Crystal record: CdGe4Se2Te3 (I4mm)

CdGe4Se2Te3 was built from SnGe4Se2Te3 (I4mm; itself made from GeTe by substitution) by replacing Sn by Cd.

Structure relaxed by PBE in the program VASP. Relaxed separately: the machine-learned potential PET-OMat-S.

Computing times, on virtual CPUs of a shared server
Method | k-points | One run
PBE (VASP) | 8×8×8 | 3.4 min on 8 CPUs
PET-OMat-S | n/a | under 1 s on 1 CPU
One run is the wall time to compute the 10-atom cell from scratch, at fixed geometry with those k-points, plus any analysis of its bands, orbitals and charges, which differs between methods.

A machine-learned potential finds that this structure, once disturbed, distorts and gains at least 21 meV per atom. The density of states is a broadened average over interpolated bands, and can be 20% or more from the value at the Fermi level itself. The orbitals' densities at the program's own Fermi level add up to more than the PBE density of states. Two such values in three are over 10% too low, and some by half.

The crystal is tetragonal (I4mm). Its primitive cell in extended XYZ format, in Å:
10
Lattice="0 -4.1448 0 -4.1448 0 0 2.0724 -2.0724 -15.5792" pbc="T T T"
Ge -2.072 -2.072 -15.377
Ge 0 -4.145 -12.545
Ge 0 -4.145 -5.784
Ge -2.072 -2.072 -3.023
Se -2.072 -2.072 -12.797
Se 0 -4.145 -3.219
Cd -2.072 -2.072 -9.073
Te 0 -4.145 -9.727
Te -2.072 -2.072 -6.152
Te -2.072 -2.072 -0.199

At 0 K, PET-OMat-S finds it unstable, with imaginary vibration at the zone centre (down to 93i cm⁻¹).

Property | PBE | PET-OMat-S
Formation energy (eV/atom) | −0.158 | −0.167
Volume per atom (Å³) | 26.76 | 26.85
Density of states at E_F (states/eV per atom) | 0.15 | n/a

It has no band gap in PBE, and the states at the Fermi level are mainly Te p and Ge s. Local-orbital LDA in the program CP2K disagrees on the volume per atom, giving 24.63 Å³.